Crystal record: TaNbSb2 (C2)

This crystal was modelled from TaNbP2 (C2; itself made from NbP by substitution) by replacing P by Sb.

We optimised the atoms and lattice with plane-wave PBE in VASP, keeping the symmetry. For comparison we relaxed it with the machine-learned potential PET-OMat-S+D3(BJ).

Computing times, on virtual CPUs of a shared server
Method | k-points | One run
PBE (VASP) | 6×6×4 | 3.9 min on 4 CPUs
r2SCAN (VASP) | 6×6×4 | 4.6 min on 8 CPUs
PET-OMat-S+D3(BJ) | n/a | under 1 s on 1 CPU
One run is the wall time to compute the 12-atom cell from scratch, at fixed geometry with those k-points, plus any analysis of its bands, orbitals and charges, which differs between methods.

The crystal is monoclinic, C2 (No. 5), with a = 5.283 Å, b = 12.272 Å, c = 8.347 Å, β = 108.3°. Its sites are Sb 2a (0, 0.9181, 0), 4c (0.336, 0.1684, 0.167), 4c (0.165, 0.4192, 0.334), 2b (0, 0.1695, 1/2); Nb 4c (0.164, 0.9990, 0.333), 2b (0, 0.7494, 1/2); Ta 2a (0, 0.4975, 0), 4c (0.164, 0.2483, 0.834). Ta has 6 Sb at 2.80 to 2.82 Å; Nb has 6 Sb at 2.80 to 2.82 Å.

Formation energy (eV/atom): PBE gives −0.056, PET-OMat-S+D3(BJ) gives −0.083
Volume per atom (Å³): PBE gives 21.41, PET-OMat-S+D3(BJ) gives 20.78
Bulk modulus (GPa): PET-OMat-S+D3(BJ) gives 143

It has no band gap in PBE.

At 0 K, PET-OMat-S+D3(BJ) finds no imaginary vibration in a supercell of 48 atoms.